Relaxed structures from a DFT study of interstitial B in Si3N4 (P63/m)

They can include metastable forms, forms that only their symmetry keeps from distorting, and reference structures, such as a clean host or a free molecule. Many lattices were held, and may come from another functional.

A supercell with the defect (1 B, 48 N and 36 Si atoms, charge +1), relaxed in r2SCAN:
85
Lattice="3.8027 -6.5864 5.8111 -7.6053 0 5.8111 -3.8027 -6.5864 -5.8111" pbc="T T T"
N -2.739 -8.82 -2.18
N -6.307 -6.397 -2.178
Si -3.784 -5.755 -2.18
N -2.342 -4.688 -2.179
N -4.781 -4.41 -0.921
N -1.002 -11.019 -0.671
Si -3.577 -9.279 -0.734
N -5.166 -8.565 -0.738
N -9 -6.792 -0.723
N -1.368 -6.812 -0.718
Si -6.296 -5.431 -0.743
Si -1.497 -5.074 -0.724
N -1.394 -2 -0.727
N -7.596 -8.783 0.72
N -2.776 -8.78 0.729
Si -6.007 -8.106 0.71
Si -8.979 -7.752 0.723
Si -1.379 -7.754 0.734
N -6.151 -6.365 0.694
N -2.41 -4.627 0.684
Si -3.969 -3.897 0.655
N -3.803 -2.184 0.69
Si -2.199 -1.524 0.731
Si -0.181 -10.508 0.791
N -0.003 -8.8 0.768
N -4.777 -4.408 2.117
Si -2.497 -12.023 2.196
Si -5.413 -11.651 2.182
N -3.82 -10.954 2.183
Si -3.613 -9.239 2.172
N -5.181 -8.536 2.171
N -8.965 -6.809 2.177
N -1.435 -6.784 2.171
Si 1.382 -5.454 2.19
Si -6.171 -5.426 2.163
Si -9.102 -5.076 2.178
Si -1.592 -5.06 2.166
N -7.545 -4.382 2.166
N 0.003 -4.404 2.17
Si -7.392 -2.661 2.184
Si 0.224 -2.69 2.182
N -1.37 -1.982 2.184
N -0.98 -11.007 2.374
N -6.235 -11.213 3.644
B -0.701 -10.139 3.631
N -7.588 -8.798 3.645
N -2.789 -8.775 3.634
N -0.103 -8.819 3.632
Si 1.533 -8.179 3.637
Si -6.013 -8.099 3.629
Si -8.962 -7.766 3.633
Si -1.421 -7.694 3.633
N -6.164 -6.373 3.617
N 1.38 -6.428 3.644
N -2.417 -4.606 3.62
Si -4.001 -3.915 3.607
N -6.589 -2.155 3.631
N -3.809 -2.202 3.617
Si -2.219 -1.548 3.629
Si -5.179 -1.149 3.629
Si -7.82 -10.509 3.659
Si -5.413 -11.663 5.095
N -3.823 -10.954 5.095
Si -3.618 -9.238 5.093
N -5.191 -8.55 5.088
N -1.432 -6.774 5.088
Si -6.182 -5.436 5.082
Si 1.389 -5.449 5.09
Si -1.592 -5.05 5.084
N -7.548 -4.381 5.086
N -4.792 -4.415 5.073
N 0.01 -4.405 5.091
Si -7.389 -2.66 5.083
N -2.785 -8.756 6.533
Si -6.018 -8.112 6.549
Si -1.387 -7.731 6.533
N -6.186 -6.39 6.538
N -2.423 -4.605 6.541
Si -4.01 -3.914 6.543
N -6.59 -2.163 6.539
N -6.222 -11.234 6.576
N 1.441 -6.373 6.568
N -5.201 -8.597 8
N -1.4 -6.785 7.985
N -4.818 -4.427 8.006

A supercell with the defect (1 B, 120 N and 90 Si atoms, charge +1), relaxed in r2SCAN:
211
Lattice="0 -13.1728 0 -11.408 -6.5864 0 0 0 -14.5277" pbc="T T T"
Si -3.983 -3.907 -13.862
N -10.036 -17.791 -13.798
N -6.583 -15.361 -13.808
N -3.815 -15.37 -13.84
Si -9.824 -14.69 -13.793
Si -5.194 -14.322 -13.802
N -9.994 -12.966 -13.799
N -2.402 -12.978 -13.799
N -6.226 -11.184 -13.794
Si -7.81 -10.484 -13.795
Si -0.217 -10.512 -13.801
N -7.601 -8.765 -13.806
N -2.784 -8.765 -13.805
N 0 -8.795 -13.8
N -10.402 -8.74 -13.803
Si -6.003 -8.102 -13.809
Si -1.377 -7.756 -13.795
Si -8.99 -7.734 -13.798
N -6.16 -6.36 -13.829
N -2.424 -4.643 -13.835
Si -2.216 -1.525 -13.805
N -5.218 -13.378 -12.352
N -5.174 -8.543 -12.354
N -1.41 -6.797 -12.35
Si -6.212 -5.42 -12.358
Si -1.597 -5.076 -12.352
N -7.601 -4.392 -12.357
N -4.806 -4.404 -12.401
N -0.009 -4.39 -12.358
N -1.388 -1.979 -12.352
Si -9.196 -18.239 -12.345
Si -7.397 -15.849 -12.346
N -8.979 -15.141 -12.349
Si -10.027 -12.011 -12.348
Si -2.424 -12.02 -12.347
Si -5.395 -11.65 -12.345
N -8.629 -10.984 -12.35
N -3.803 -10.977 -12.349
N -1.02 -11.004 -12.348
Si -11.205 -9.258 -12.349
Si -3.592 -9.261 -12.349
N -9.008 -6.788 -12.347
N -10.031 -17.787 -10.896
N -6.586 -15.353 -10.898
N -3.808 -15.366 -10.908
Si -9.817 -14.688 -10.894
Si -5.189 -14.326 -10.896
N -9.999 -12.962 -10.897
N -2.397 -12.968 -10.895
N -6.233 -11.201 -10.895
Si -7.816 -10.492 -10.894
Si -0.211 -10.499 -10.896
N -10.396 -8.757 -10.898
N -7.603 -8.775 -10.897
N -2.785 -8.763 -10.896
N 0 -8.781 -10.897
Si -6.011 -8.098 -10.898
Si -8.989 -7.74 -10.895
Si -1.383 -7.743 -10.894
N -6.182 -6.369 -10.905
N -2.436 -4.622 -10.903
Si -4.015 -3.908 -10.912
Si -2.216 -1.518 -10.896
Si -9.198 -18.24 -9.443
Si -7.397 -15.847 -9.443
N -8.979 -15.137 -9.443
N -5.217 -13.379 -9.443
Si -10.029 -12.013 -9.443
Si -2.422 -12.016 -9.443
Si -5.397 -11.652 -9.443
N -8.628 -10.989 -9.443
N -3.805 -10.977 -9.443
N -1.018 -10.998 -9.443
Si -11.204 -9.258 -9.443
Si -3.594 -9.26 -9.443
N -5.177 -8.548 -9.443
N -9.014 -6.791 -9.443
N -1.413 -6.791 -9.443
Si -6.22 -5.424 -9.443
Si -1.599 -5.067 -9.443
N -7.606 -4.391 -9.443
N -4.82 -4.402 -9.443
N -0.007 -4.389 -9.443
N -1.383 -1.973 -9.443
N -10.031 -17.787 -7.99
N -6.586 -15.353 -7.988
N -3.808 -15.366 -7.979
Si -9.817 -14.688 -7.992
Si -5.189 -14.326 -7.99
N -9.999 -12.962 -7.989
N -2.397 -12.968 -7.991
N -6.233 -11.201 -7.991
Si -7.816 -10.492 -7.992
Si -0.211 -10.499 -7.99
N -10.396 -8.757 -7.988
N -7.603 -8.775 -7.989
N -2.785 -8.763 -7.99
N 0 -8.781 -7.989
Si -6.011 -8.098 -7.988
Si -8.989 -7.74 -7.991
Si -1.383 -7.743 -7.993
N -6.182 -6.369 -7.981
N -2.436 -4.622 -7.983
Si -4.015 -3.908 -7.974
Si -2.216 -1.518 -7.99
Si -9.196 -18.239 -6.541
Si -7.397 -15.849 -6.54
N -8.979 -15.141 -6.538
N -5.218 -13.378 -6.534
Si -10.027 -12.011 -6.538
Si -2.424 -12.02 -6.539
Si -5.395 -11.65 -6.541
N -8.629 -10.984 -6.536
N -3.803 -10.977 -6.537
N -1.02 -11.004 -6.538
Si -11.205 -9.258 -6.537
Si -3.592 -9.261 -6.538
N -5.173 -8.543 -6.532
N -9.008 -6.788 -6.539
N -1.41 -6.797 -6.536
Si -6.212 -5.42 -6.528
Si -1.597 -5.076 -6.534
N -7.601 -4.392 -6.529
N -4.806 -4.404 -6.485
N -0.009 -4.39 -6.528
N -1.388 -1.979 -6.534
N -10.036 -17.791 -5.088
N -6.583 -15.361 -5.078
Si -9.824 -14.69 -5.093
Si -5.194 -14.322 -5.084
N -9.994 -12.966 -5.088
N -2.402 -12.978 -5.087
N -6.226 -11.184 -5.092
Si -7.81 -10.484 -5.091
Si -0.217 -10.512 -5.085
N -7.601 -8.765 -5.08
N -2.784 -8.765 -5.082
N 0 -8.795 -5.086
N -10.402 -8.74 -5.084
Si -6.003 -8.102 -5.077
Si -1.377 -7.756 -5.091
Si -8.99 -7.734 -5.088
N -6.16 -6.36 -5.057
N -2.424 -4.642 -5.051
Si -2.216 -1.525 -5.081
N -3.815 -15.37 -5.046
Si -3.983 -3.907 -5.024
Si -9.218 -18.239 -3.635
N -7.626 -17.538 -3.632
Si -7.421 -15.824 -3.64
N -8.989 -15.127 -3.634
N -5.247 -13.362 -3.638
Si -9.992 -12.018 -3.636
Si -2.43 -12.045 -3.626
Si -5.398 -11.635 -3.638
N -11.359 -10.963 -3.636
N -8.602 -10.996 -3.635
N -3.8 -10.987 -3.632
N -1.02 -11.027 -3.629
Si -3.58 -9.274 -3.628
Si -11.2 -9.242 -3.63
N -5.17 -8.558 -3.623
N -9.006 -6.783 -3.635
N -1.374 -6.808 -3.637
Si -6.302 -5.432 -3.617
Si -1.505 -5.074 -3.637
N -1.407 -2.01 -3.625
N -4.786 -4.415 -3.438
N -10.037 -17.792 -2.179
N -11.397 -15.386 -2.179
N -6.594 -15.361 -2.179
N -3.915 -15.405 -2.179
Si -9.822 -14.687 -2.179
Si -5.229 -14.276 -2.179
N -9.984 -12.963 -2.179
N -2.442 -13.022 -2.179
N -6.222 -11.186 -2.179
Si -7.809 -10.499 -2.179
Si -0.22 -10.513 -2.179
N -7.616 -8.785 -2.179
N -2.743 -8.816 -2.179
N -10.4 -8.733 -2.179
Si -6.026 -8.132 -2.179
Si -1.361 -7.765 -2.179
Si -8.986 -7.732 -2.179
N -6.311 -6.395 -2.179
Si -3.789 -5.754 -2.179
N -2.348 -4.688 -2.179
B -4.512 -3.552 -2.179
Si -2.279 -1.596 -2.179
N -4.786 -4.414 -0.921
Si -9.218 -18.239 -0.723
N -7.626 -17.538 -0.727
Si -7.421 -15.823 -0.719
N -8.989 -15.127 -0.725
N -5.247 -13.362 -0.72
Si -9.992 -12.018 -0.723
Si -2.43 -12.045 -0.733
Si -5.398 -11.634 -0.72
N -11.359 -10.963 -0.722
N -8.602 -10.996 -0.723
N -3.8 -10.987 -0.726
N -1.02 -11.027 -0.729
Si -3.58 -9.274 -0.731
Si -11.2 -9.242 -0.729
N -5.17 -8.558 -0.736
N -9.006 -6.783 -0.724
N -1.374 -6.808 -0.722
Si -6.302 -5.432 -0.742
Si -1.505 -5.074 -0.721
N -1.407 -2.01 -0.733

A supercell with the defect (1 B, 48 N and 36 Si atoms, charge +1), relaxed in HSE06:
85
Lattice="3.7991 -6.5802 5.8041 -7.5982 0 5.8041 -3.7991 -6.5802 -5.8041" pbc="T T T"
N -2.744 -8.807 -2.177
N -6.306 -6.388 -2.175
Si -3.791 -5.745 -2.178
N -2.351 -4.678 -2.177
N -4.784 -4.405 -0.923
N -1.011 -11.005 -0.67
Si -3.579 -9.266 -0.732
N -5.167 -8.552 -0.736
N -8.999 -6.779 -0.722
N -1.38 -6.799 -0.717
Si -6.299 -5.423 -0.742
Si -1.505 -5.063 -0.724
N -1.4 -1.995 -0.727
N -7.597 -8.769 0.72
N -2.779 -8.768 0.729
Si -6.008 -8.095 0.709
Si -8.978 -7.738 0.722
Si -1.385 -7.741 0.733
N -6.153 -6.355 0.694
N -2.417 -4.617 0.684
Si -3.976 -3.888 0.653
N -3.807 -2.178 0.688
Si -2.204 -1.52 0.729
Si -0.191 -10.493 0.791
N -0.012 -8.787 0.767
N -4.782 -4.4 2.114
Si -2.504 -12.009 2.193
Si -5.416 -11.634 2.18
N -3.824 -10.94 2.181
Si -3.615 -9.227 2.17
N -5.182 -8.524 2.17
N -8.97 -6.796 2.175
N -1.442 -6.772 2.168
Si -6.175 -5.417 2.16
Si 1.371 -5.446 2.188
Si -9.103 -5.064 2.176
Si -1.6 -5.049 2.164
N -7.547 -4.373 2.164
N -0.005 -4.395 2.168
Si -7.391 -2.654 2.181
Si 0.218 -2.683 2.179
N -1.375 -1.976 2.181
N -0.986 -10.995 2.374
N -6.239 -11.196 3.64
B -0.713 -10.129 3.626
N -7.591 -8.783 3.641
N -2.789 -8.766 3.63
N -0.111 -8.809 3.627
Si 1.523 -8.17 3.633
Si -6.016 -8.088 3.625
Si -8.963 -7.752 3.629
Si -1.423 -7.682 3.628
N -6.168 -6.364 3.613
N 1.369 -6.42 3.639
N -2.424 -4.596 3.616
Si -4.008 -3.905 3.602
N -3.812 -2.194 3.612
N -6.588 -2.148 3.626
Si -2.222 -1.543 3.625
Si -5.179 -1.142 3.625
Si -7.823 -10.493 3.655
Si -5.416 -11.645 5.089
N -3.827 -10.94 5.089
Si -3.62 -9.225 5.087
N -5.193 -8.537 5.082
N -1.438 -6.762 5.081
Si -6.186 -5.428 5.076
Si 1.378 -5.442 5.084
Si -1.6 -5.039 5.078
N -7.55 -4.372 5.079
N -4.797 -4.407 5.066
N 0.001 -4.396 5.085
Si -7.388 -2.654 5.076
N -2.789 -8.743 6.525
Si -6.02 -8.101 6.541
Si -1.392 -7.717 6.525
N -6.189 -6.381 6.53
N -2.431 -4.595 6.533
Si -4.017 -3.905 6.536
N -6.59 -2.157 6.531
N -6.225 -11.217 6.568
N 1.432 -6.364 6.56
N -5.203 -8.585 7.99
N -1.405 -6.773 7.975
N -4.824 -4.419 7.997

A supercell with the defect (1 B, 48 N and 36 Si atoms, charge +1), relaxed in PBEsol:
85
Lattice="3.8129 -6.6042 5.8211 -7.6259 0 5.8211 -3.8129 -6.6042 -5.8211" pbc="T T T"
N -2.745 -8.838 -2.183
N -6.325 -6.42 -2.181
Si -3.805 -5.8 -2.183
N -2.378 -4.675 -2.183
N -4.807 -4.425 -0.923
N -1.025 -11.047 -0.673
Si -3.582 -9.303 -0.733
N -5.178 -8.588 -0.738
N -9.027 -6.792 -0.724
N -1.39 -6.81 -0.721
Si -6.323 -5.447 -0.743
Si -1.52 -5.065 -0.727
N -1.398 -2.01 -0.729
N -7.626 -8.799 0.724
N -2.779 -8.8 0.731
Si -6.027 -8.133 0.712
Si -9.006 -7.755 0.725
Si -1.385 -7.76 0.735
N -6.178 -6.387 0.697
N -2.433 -4.625 0.688
Si -4.003 -3.902 0.653
N -3.82 -2.186 0.691
Si -2.208 -1.534 0.731
Si -0.205 -10.531 0.794
N -0.013 -8.818 0.767
N -4.81 -4.416 2.12
Si -2.514 -12.058 2.199
Si -5.438 -11.665 2.186
N -3.836 -10.978 2.187
Si -3.618 -9.261 2.177
N -5.195 -8.562 2.176
N -9.007 -6.807 2.183
N -1.442 -6.789 2.175
Si 1.369 -5.475 2.195
Si -6.205 -5.444 2.167
Si -9.146 -5.066 2.184
Si -1.61 -5.059 2.17
N -7.575 -4.387 2.171
N -0.006 -4.412 2.174
Si -7.407 -2.664 2.187
Si 0.229 -2.696 2.184
N -1.371 -1.988 2.188
N -0.995 -11.04 2.379
N -6.268 -11.226 3.65
B -0.707 -10.181 3.636
N -0.107 -8.852 3.638
N -2.788 -8.797 3.641
Si 1.53 -8.214 3.643
Si -6.035 -8.126 3.635
Si -8.992 -7.769 3.64
Si -1.415 -7.709 3.639
N 1.368 -6.456 3.649
N -6.196 -6.395 3.624
N -2.439 -4.604 3.627
Si -4.034 -3.917 3.612
N -6.602 -2.152 3.637
N -3.826 -2.201 3.624
Si -2.226 -1.559 3.636
Si -5.191 -1.136 3.636
Si -7.863 -10.528 3.666
N -7.62 -8.813 3.652
Si -5.438 -11.675 5.104
N -3.84 -10.978 5.104
Si -3.622 -9.258 5.102
N -5.206 -8.575 5.096
N -1.437 -6.78 5.096
Si -6.216 -5.455 5.091
Si 1.376 -5.472 5.097
Si -1.61 -5.05 5.092
N -7.579 -4.387 5.093
N -4.825 -4.423 5.081
N 0.001 -4.414 5.099
Si -7.405 -2.664 5.091
N -2.788 -8.773 6.544
Si -1.389 -7.737 6.544
N -6.217 -6.413 6.548
N -6.255 -11.247 6.586
Si -6.039 -8.141 6.56
N 1.436 -6.397 6.579
N -2.445 -4.603 6.551
Si -4.043 -3.917 6.556
N -6.605 -2.163 6.55
N -5.215 -8.624 8.013
N -1.405 -6.787 7.999
N -4.852 -4.437 8.021
